Relaxed structures: Zr2Si

In Zr2Si, one Zr atom in 16 was replaced by In or Sn. All runs used one cell of 24 atoms, in which the atoms and the lattice relaxed.

Zr2Si (I4/mcm), relaxed in r2SCAN-L (VASP):
{"group": "I4/mcm", "cell": {"a": 6.622, "c": 5.299}, "sites": [["Si", "4a", 0, 0, 0.25], ["Zr", "8h", 0.1581, 0.3419, 0]]}

In substituting for Zr in Zr2Si (I4/mcm), 1 in 16, relaxed in r2SCAN (our DFT code):
{"group": "Imm2", "cell": {"a": 9.445, "b": 10.581, "c": 9.331}, "sites": [["In", "2a", 0, 0, 0.8473], ["Si", "8e", 0.2412, 0.3691, 0.2462], ["Si", "8e", 0.2495, 0.1246, 0.2501], ["Zr", "2a", 0, 0, 0.1652], ["Zr", "2b", 0, 0.5, 0.1576], ["Zr", "2b", 0, 0.5, 0.8412], ["Zr", "4c", 0.1554, 0.5, 0.5], ["Zr", "4c", 0.1594, 0, 0.5008], ["Zr", "4d", 0, 0.2469, 0.3442], ["Zr", "4d", 0, 0.2499, 0.6601], ["Zr", "8e", 0.1575, 0.2477, 0.9983]]}

In substituting for Zr in Zr2Si (I4/mcm), 1 in 16, relaxed in PBEsol (our DFT code):
{"group": "Imm2", "cell": {"a": 9.328, "b": 10.513, "c": 9.24}, "sites": [["In", "2a", 0, 0, 0.8467], ["Si", "8e", 0.2414, 0.3696, 0.2459], ["Si", "8e", 0.2495, 0.1245, 0.2504], ["Zr", "2a", 0, 0, 0.1656], ["Zr", "2b", 0, 0.5, 0.1574], ["Zr", "2b", 0, 0.5, 0.8411], ["Zr", "4c", 0.1558, 0.5, 0.5001], ["Zr", "4c", 0.1596, 0, 0.5008], ["Zr", "4d", 0, 0.247, 0.3448], ["Zr", "4d", 0, 0.2502, 0.6597], ["Zr", "8e", 0.1573, 0.2473, 0.9983]]}

In substituting for Zr in Zr2Si (I4/mcm), 1 in 16, relaxed in r2SCAN+SOC (our DFT code):
{"group": "Imm2", "cell": {"a": 9.444, "b": 10.577, "c": 9.333}, "sites": [["In", "2a", 0, 0, 0.8474], ["Si", "8e", 0.2412, 0.3691, 0.2462], ["Si", "8e", 0.2495, 0.1246, 0.2501], ["Zr", "2a", 0, 0, 0.1651], ["Zr", "2b", 0, 0.5, 0.1576], ["Zr", "2b", 0, 0.5, 0.8414], ["Zr", "4c", 0.1554, 0.5, 0.5001], ["Zr", "4c", 0.1594, 0, 0.5008], ["Zr", "4d", 0, 0.2468, 0.3442], ["Zr", "4d", 0, 0.2498, 0.66], ["Zr", "8e", 0.1575, 0.2476, 0.9983]]}

In substituting for Zr in Zr2Si (I4/mcm), 1 in 16, relaxed in r2SCAN-L (VASP):
{"group": "Imm2", "cell": {"a": 9.44, "b": 10.589, "c": 9.32}, "sites": [["In", "2a", 0, 0, 0.8476], ["Si", "8e", 0.2411, 0.3689, 0.2462], ["Si", "8e", 0.2495, 0.1246, 0.25], ["Zr", "2a", 0, 0, 0.1655], ["Zr", "2b", 0, 0.5, 0.1582], ["Zr", "2b", 0, 0.5, 0.8407], ["Zr", "4c", 0.156, 0.5, 0.4999], ["Zr", "4c", 0.1598, 0, 0.5009], ["Zr", "4d", 0, 0.2468, 0.3437], ["Zr", "4d", 0, 0.2497, 0.6605], ["Zr", "8e", 0.1579, 0.2478, 0.9982]]}

In substituting for Zr in Zr2Si (I4/mcm), 1 in 16, relaxed in HSE06 (our DFT code):
{"group": "Imm2", "cell": {"a": 9.44, "b": 10.537, "c": 9.312}, "sites": [["In", "2a", 0, 0, 0.8478], ["Si", "8e", 0.2409, 0.3694, 0.2464], ["Si", "8e", 0.2495, 0.1246, 0.25], ["Zr", "2a", 0, 0, 0.1647], ["Zr", "2b", 0, 0.5, 0.157], ["Zr", "2b", 0, 0.5, 0.8415], ["Zr", "4c", 0.1546, 0.5, 0.5003], ["Zr", "4c", 0.1588, 0, 0.5006], ["Zr", "4d", 0, 0.2468, 0.344], ["Zr", "4d", 0, 0.2497, 0.6602], ["Zr", "8e", 0.1574, 0.248, 0.9984]]}

Sn substituting for Zr in Zr2Si (I4/mcm), 1 in 16, relaxed in r2SCAN (our DFT code):
{"group": "Imm2", "cell": {"a": 9.486, "b": 10.562, "c": 9.301}, "sites": [["Si", "8e", 0.2391, 0.3685, 0.2458], ["Si", "8e", 0.2497, 0.1244, 0.2505], ["Sn", "2a", 0, 0, 0.849], ["Zr", "2a", 0, 0, 0.1649], ["Zr", "2b", 0, 0.5, 0.1564], ["Zr", "2b", 0, 0.5, 0.8411], ["Zr", "4c", 0.1543, 0.5, 0.4998], ["Zr", "4c", 0.1592, 0, 0.5019], ["Zr", "4d", 0, 0.2463, 0.3438], ["Zr", "4d", 0, 0.2489, 0.6612], ["Zr", "8e", 0.1577, 0.2461, 0.9976]]}

Sn substituting for Zr in Zr2Si (I4/mcm), 1 in 16, relaxed in PBEsol (our DFT code):
{"group": "Imm2", "cell": {"a": 9.372, "b": 10.492, "c": 9.213}, "sites": [["Si", "8e", 0.2393, 0.3691, 0.2454], ["Si", "8e", 0.2498, 0.1243, 0.2508], ["Sn", "2a", 0, 0, 0.8487], ["Zr", "2a", 0, 0, 0.1655], ["Zr", "2b", 0, 0.5, 0.156], ["Zr", "2b", 0, 0.5, 0.841], ["Zr", "4c", 0.1545, 0.5, 0.4999], ["Zr", "4c", 0.1592, 0, 0.5017], ["Zr", "4d", 0, 0.2464, 0.3442], ["Zr", "4d", 0, 0.2491, 0.6608], ["Zr", "8e", 0.1575, 0.2456, 0.9977]]}

Sn substituting for Zr in Zr2Si (I4/mcm), 1 in 16, relaxed in r2SCAN+SOC (our DFT code):
{"group": "Imm2", "cell": {"a": 9.487, "b": 10.558, "c": 9.302}, "sites": [["Si", "8e", 0.2391, 0.3685, 0.2458], ["Si", "8e", 0.2498, 0.1244, 0.2505], ["Sn", "2a", 0, 0, 0.8491], ["Zr", "2a", 0, 0, 0.1648], ["Zr", "2b", 0, 0.5, 0.1563], ["Zr", "2b", 0, 0.5, 0.8411], ["Zr", "4c", 0.1542, 0.5, 0.4999], ["Zr", "4c", 0.1591, 0, 0.5019], ["Zr", "4d", 0, 0.2462, 0.3437], ["Zr", "4d", 0, 0.2488, 0.6612], ["Zr", "8e", 0.1576, 0.2461, 0.9976]]}

Sn substituting for Zr in Zr2Si (I4/mcm), 1 in 16, relaxed in r2SCAN-L (VASP):
{"group": "Imm2", "cell": {"a": 9.481, "b": 10.571, "c": 9.29}, "sites": [["Si", "8e", 0.239, 0.3682, 0.2457], ["Si", "8e", 0.2497, 0.1244, 0.2503], ["Sn", "2a", 0, 0, 0.8493], ["Zr", "2a", 0, 0, 0.1653], ["Zr", "2b", 0, 0.5, 0.1572], ["Zr", "2b", 0, 0.5, 0.8405], ["Zr", "4c", 0.1549, 0.5, 0.4997], ["Zr", "4c", 0.1596, 0, 0.5019], ["Zr", "4d", 0, 0.2462, 0.3434], ["Zr", "4d", 0, 0.2487, 0.6617], ["Zr", "8e", 0.158, 0.2463, 0.9975]]}

Sn substituting for Zr in Zr2Si (I4/mcm), 1 in 16, relaxed in HSE06 (our DFT code):
{"group": "Imm2", "cell": {"a": 9.478, "b": 10.519, "c": 9.282}, "sites": [["Si", "8e", 0.2389, 0.3689, 0.246], ["Si", "8e", 0.2497, 0.1244, 0.2503], ["Sn", "2a", 0, 0, 0.8494], ["Zr", "2a", 0, 0, 0.1641], ["Zr", "2b", 0, 0.5, 0.1559], ["Zr", "2b", 0, 0.5, 0.8415], ["Zr", "4c", 0.1538, 0.5, 0.5], ["Zr", "4c", 0.1588, 0, 0.5018], ["Zr", "4d", 0, 0.2462, 0.3436], ["Zr", "4d", 0, 0.2488, 0.6612], ["Zr", "8e", 0.1576, 0.2465, 0.9977]]}
